Relaxed structures: C34H26

Hydrostatic pressure was applied to C34H26. The atoms and the lattice relaxed at each pressure.

C34H26 (P-1), relaxed in rVV10:
{"group": "P-1", "cell": {"a": 6.311, "b": 8.04, "c": 11.414, "alpha": 80.2, "beta": 84.68, "gamma": 82.39}, "sites": [["C", "2i", 0.0335, 0.1057, 0.2454], ["C", "2i", 0.0532, 0.8387, 0.6473], ["C", "2i", 0.0599, 0.2591, 0.4181], ["C", "2i", 0.0851, 0.98, 0.8169], ["C", "2i", 0.2258, 0.3467, 0.3715], ["C", "2i", 0.2592, 0.8794, 0.6029], ["C", "2i", 0.2604, 0.3651, 0.9471], ["C", "2i", 0.2752, 0.427, 0.8248], ["C", "2i", 0.2935, 0.0125, 0.7743], ["C", "2i", 0.3423, 0.6602, 0.1829], ["C", "2i", 0.3479, 0.4029, 0.5612], ["C", "2i", 0.3554, 0.4331, 0.4358], ["C", "2i", 0.3574, 0.7209, 0.0607], ["C", "2i", 0.3787, 0.9635, 0.666], ["C", "2i", 0.4441, 0.2908, 0.0046], ["C", "2i", 0.4741, 0.4145, 0.7579], ["C", "2i", 0.4881, 0.465, 0.6264], ["H", "2i", 0.0017, 0.7377, 0.4894], ["H", "2i", 0.0141, 0.0233, 0.8988], ["H", "2i", 0.1052, 0.375, 0.9978], ["H", "2i", 0.1322, 0.4858, 0.78], ["H", "2i", 0.1876, 0.6745, 0.2337], ["H", "2i", 0.1963, 0.1275, 0.2114], ["H", "2i", 0.2145, 0.7779, 0.0154], ["H", "2i", 0.236, 0.3195, 0.6101], ["H", "2i", 0.2746, 0.3498, 0.2769], ["H", "2i", 0.327, 0.8394, 0.5194], ["H", "2i", 0.3865, 0.0775, 0.8241], ["H", "2i", 0.4354, 0.244, 0.1], ["H", "2i", 0.4605, 0.0101, 0.3689]]}

C34H26 (P-1), at 0.5 GPa, relaxed in rVV10:
{"group": "P-1", "cell": {"a": 6.232, "b": 7.95, "c": 11.288, "alpha": 80.39, "beta": 84.64, "gamma": 81.86}, "sites": [["C", "2i", 0.0327, 0.0992, 0.2437], ["C", "2i", 0.0559, 0.8432, 0.6481], ["C", "2i", 0.057, 0.2566, 0.4176], ["C", "2i", 0.0877, 0.987, 0.8192], ["C", "2i", 0.2236, 0.3452, 0.3701], ["C", "2i", 0.256, 0.365, 0.9512], ["C", "2i", 0.2641, 0.8834, 0.603], ["C", "2i", 0.2705, 0.4284, 0.8279], ["C", "2i", 0.2989, 0.018, 0.7763], ["C", "2i", 0.3407, 0.659, 0.1799], ["C", "2i", 0.3446, 0.4043, 0.5617], ["C", "2i", 0.3537, 0.4331, 0.435], ["C", "2i", 0.3556, 0.7206, 0.0567], ["C", "2i", 0.3853, 0.9678, 0.6669], ["C", "2i", 0.443, 0.2904, 0.0091], ["C", "2i", 0.4724, 0.4161, 0.7604], ["C", "2i", 0.4867, 0.4663, 0.6276], ["H", "2i", 0.0056, 0.739, 0.489], ["H", "2i", 0.0158, 0.0319, 0.9019], ["H", "2i", 0.0987, 0.374, 0.0025], ["H", "2i", 0.125, 0.4875, 0.7826], ["H", "2i", 0.184, 0.6735, 0.2315], ["H", "2i", 0.1975, 0.1199, 0.2092], ["H", "2i", 0.2103, 0.7777, 0.0109], ["H", "2i", 0.2305, 0.3216, 0.611], ["H", "2i", 0.2732, 0.3474, 0.2746], ["H", "2i", 0.3326, 0.842, 0.5186], ["H", "2i", 0.3937, 0.0822, 0.8271], ["H", "2i", 0.435, 0.2429, 0.1054], ["H", "2i", 0.4518, 0.0068, 0.3683]]}

C34H26 (P-1), at 0.5 GPa, relaxed in r2SCAN+D3(BJ):
{"group": "P-1", "cell": {"a": 6.255, "b": 7.882, "c": 11.252, "alpha": 80.26, "beta": 84.72, "gamma": 82.23}, "sites": [["C", "2i", 0.0322, 0.1003, 0.2453], ["C", "2i", 0.0557, 0.8416, 0.6472], ["C", "2i", 0.0577, 0.2574, 0.4187], ["C", "2i", 0.0874, 0.9859, 0.8174], ["C", "2i", 0.2237, 0.3455, 0.3711], ["C", "2i", 0.2595, 0.3646, 0.9501], ["C", "2i", 0.2631, 0.8803, 0.603], ["C", "2i", 0.2737, 0.4281, 0.8271], ["C", "2i", 0.2974, 0.0159, 0.7755], ["C", "2i", 0.3418, 0.6585, 0.1809], ["C", "2i", 0.3448, 0.4048, 0.562], ["C", "2i", 0.3539, 0.4333, 0.4356], ["C", "2i", 0.3565, 0.7204, 0.0579], ["C", "2i", 0.3834, 0.9647, 0.6669], ["C", "2i", 0.4444, 0.2903, 0.0078], ["C", "2i", 0.4732, 0.4165, 0.7598], ["C", "2i", 0.4869, 0.4667, 0.6273], ["H", "2i", 0.0042, 0.7387, 0.4883], ["H", "2i", 0.0161, 0.0313, 0.8994], ["H", "2i", 0.1042, 0.3734, 0.0014], ["H", "2i", 0.13, 0.4871, 0.7818], ["H", "2i", 0.1871, 0.6723, 0.2324], ["H", "2i", 0.196, 0.1204, 0.2117], ["H", "2i", 0.2129, 0.7769, 0.0122], ["H", "2i", 0.2309, 0.3225, 0.6117], ["H", "2i", 0.2726, 0.3477, 0.276], ["H", "2i", 0.3312, 0.8382, 0.5194], ["H", "2i", 0.3912, 0.0807, 0.8261], ["H", "2i", 0.4368, 0.2431, 0.1039], ["H", "2i", 0.4548, 0.0103, 0.3677]]}

C34H26 (P-1), at 1 GPa, relaxed in rVV10:
{"group": "P-1", "cell": {"a": 6.246, "b": 7.752, "c": 11.227, "alpha": 80.39, "beta": 83.87, "gamma": 81.7}, "sites": [["C", "2i", 0.0331, 0.095, 0.2447], ["C", "2i", 0.0544, 0.2543, 0.4206], ["C", "2i", 0.0578, 0.8462, 0.6461], ["C", "2i", 0.0875, 0.9889, 0.8203], ["C", "2i", 0.2201, 0.3458, 0.3716], ["C", "2i", 0.2516, 0.3636, 0.9547], ["C", "2i", 0.2672, 0.4285, 0.8306], ["C", "2i", 0.2678, 0.8846, 0.6018], ["C", "2i", 0.3009, 0.0164, 0.7787], ["C", "2i", 0.3409, 0.4058, 0.5631], ["C", "2i", 0.3441, 0.6603, 0.1788], ["C", "2i", 0.3514, 0.4345, 0.4357], ["C", "2i", 0.3601, 0.7227, 0.0547], ["C", "2i", 0.3891, 0.9666, 0.6679], ["C", "2i", 0.438, 0.2881, 0.0121], ["C", "2i", 0.4696, 0.4161, 0.7619], ["C", "2i", 0.4854, 0.4663, 0.6284], ["H", "2i", 0.0079, 0.7429, 0.4849], ["H", "2i", 0.0141, 0.0347, 0.9037], ["H", "2i", 0.0939, 0.3717, 0.0069], ["H", "2i", 0.1221, 0.4883, 0.7855], ["H", "2i", 0.187, 0.6754, 0.2312], ["H", "2i", 0.1998, 0.1129, 0.2112], ["H", "2i", 0.2154, 0.78, 0.0091], ["H", "2i", 0.2234, 0.3245, 0.6137], ["H", "2i", 0.2684, 0.3488, 0.2751], ["H", "2i", 0.3378, 0.8426, 0.5167], ["H", "2i", 0.3961, 0.0778, 0.8315], ["H", "2i", 0.4293, 0.2403, 0.109], ["H", "2i", 0.4464, 0.0098, 0.3665]]}

C34H26 (P-1), at 1 GPa, relaxed in r2SCAN+D3(BJ):
{"group": "P-1", "cell": {"a": 6.259, "b": 7.695, "c": 11.173, "alpha": 80.29, "beta": 83.99, "gamma": 82.01}, "sites": [["C", "2i", 0.0328, 0.0952, 0.2461], ["C", "2i", 0.0553, 0.255, 0.4212], ["C", "2i", 0.0574, 0.8449, 0.6456], ["C", "2i", 0.0876, 0.9889, 0.8186], ["C", "2i", 0.2206, 0.3458, 0.3722], ["C", "2i", 0.2545, 0.3633, 0.9541], ["C", "2i", 0.2667, 0.8818, 0.6019], ["C", "2i", 0.2697, 0.4286, 0.8301], ["C", "2i", 0.2998, 0.0155, 0.7776], ["C", "2i", 0.3415, 0.4061, 0.5633], ["C", "2i", 0.3453, 0.6601, 0.1793], ["C", "2i", 0.3518, 0.4345, 0.4361], ["C", "2i", 0.361, 0.7228, 0.0554], ["C", "2i", 0.3874, 0.9641, 0.6677], ["C", "2i", 0.4393, 0.288, 0.0114], ["C", "2i", 0.4702, 0.4164, 0.7616], ["C", "2i", 0.4857, 0.4666, 0.6281], ["H", "2i", 0.0063, 0.7422, 0.4846], ["H", "2i", 0.0148, 0.0355, 0.9014], ["H", "2i", 0.0987, 0.3716, 0.0064], ["H", "2i", 0.1262, 0.4886, 0.7851], ["H", "2i", 0.1901, 0.6745, 0.2319], ["H", "2i", 0.1984, 0.1125, 0.2133], ["H", "2i", 0.2177, 0.78, 0.0097], ["H", "2i", 0.2247, 0.3247, 0.614], ["H", "2i", 0.2684, 0.3485, 0.2759], ["H", "2i", 0.3361, 0.8387, 0.5174], ["H", "2i", 0.3941, 0.0778, 0.83], ["H", "2i", 0.4312, 0.2403, 0.1081], ["H", "2i", 0.4491, 0.013, 0.3663]]}

C34H26 (P-1), at 1.5 GPa, relaxed in rVV10:
{"group": "P-1", "cell": {"a": 6.176, "b": 7.699, "c": 11.165, "alpha": 80.53, "beta": 84.02, "gamma": 81.62}, "sites": [["C", "2i", 0.0311, 0.0899, 0.2434], ["C", "2i", 0.0513, 0.2509, 0.4203], ["C", "2i", 0.0614, 0.8505, 0.647], ["C", "2i", 0.0908, 0.9941, 0.8224], ["C", "2i", 0.2175, 0.3438, 0.3711], ["C", "2i", 0.2476, 0.364, 0.956], ["C", "2i", 0.2633, 0.4307, 0.8317], ["C", "2i", 0.2737, 0.889, 0.603], ["C", "2i", 0.3068, 0.021, 0.7813], ["C", "2i", 0.3382, 0.4069, 0.5634], ["C", "2i", 0.3435, 0.6578, 0.1773], ["C", "2i", 0.3499, 0.4337, 0.4355], ["C", "2i", 0.3596, 0.7213, 0.0529], ["C", "2i", 0.3961, 0.9711, 0.67], ["C", "2i", 0.4362, 0.2881, 0.0138], ["C", "2i", 0.4681, 0.419, 0.7631], ["C", "2i", 0.4843, 0.468, 0.6289], ["H", "2i", 0.0115, 0.7464, 0.4847], ["H", "2i", 0.0166, 0.0406, 0.9061], ["H", "2i", 0.0882, 0.3707, 0.0082], ["H", "2i", 0.1165, 0.4909, 0.7863], ["H", "2i", 0.1847, 0.6726, 0.2298], ["H", "2i", 0.1995, 0.1077, 0.2101], ["H", "2i", 0.2133, 0.779, 0.0068], ["H", "2i", 0.2184, 0.3264, 0.6141], ["H", "2i", 0.266, 0.3466, 0.2741], ["H", "2i", 0.3446, 0.8466, 0.5175], ["H", "2i", 0.4033, 0.0816, 0.8351], ["H", "2i", 0.4274, 0.2386, 0.1109], ["H", "2i", 0.4374, 0.0056, 0.3639]]}

C34H26 (P-1), at 1.5 GPa, relaxed in r2SCAN+D3(BJ):
{"group": "P-1", "cell": {"a": 6.197, "b": 7.604, "c": 11.125, "alpha": 80.29, "beta": 83.69, "gamma": 82.14}, "sites": [["C", "2i", 0.0314, 0.0911, 0.2455], ["C", "2i", 0.0501, 0.2517, 0.4222], ["C", "2i", 0.0623, 0.8489, 0.6458], ["C", "2i", 0.0887, 0.9923, 0.821], ["C", "2i", 0.2168, 0.3445, 0.3728], ["C", "2i", 0.2504, 0.3634, 0.9566], ["C", "2i", 0.2658, 0.4301, 0.8321], ["C", "2i", 0.2748, 0.8859, 0.6032], ["C", "2i", 0.3043, 0.018, 0.7816], ["C", "2i", 0.338, 0.4068, 0.5643], ["C", "2i", 0.3454, 0.659, 0.1785], ["C", "2i", 0.3495, 0.4342, 0.4365], ["C", "2i", 0.3613, 0.7225, 0.0541], ["C", "2i", 0.3953, 0.9674, 0.6711], ["C", "2i", 0.4369, 0.2877, 0.0134], ["C", "2i", 0.4683, 0.4181, 0.7628], ["C", "2i", 0.4844, 0.4676, 0.6287], ["H", "2i", 0.013, 0.7462, 0.4831], ["H", "2i", 0.0134, 0.0391, 0.9041], ["H", "2i", 0.0931, 0.3707, 0.0097], ["H", "2i", 0.121, 0.4906, 0.7873], ["H", "2i", 0.1888, 0.6735, 0.2319], ["H", "2i", 0.1995, 0.1079, 0.2136], ["H", "2i", 0.2168, 0.7799, 0.0086], ["H", "2i", 0.2181, 0.3261, 0.6157], ["H", "2i", 0.2653, 0.3474, 0.276], ["H", "2i", 0.347, 0.8428, 0.5185], ["H", "2i", 0.3989, 0.0788, 0.8357], ["H", "2i", 0.4288, 0.2392, 0.1106], ["H", "2i", 0.4386, 0.0101, 0.3618]]}
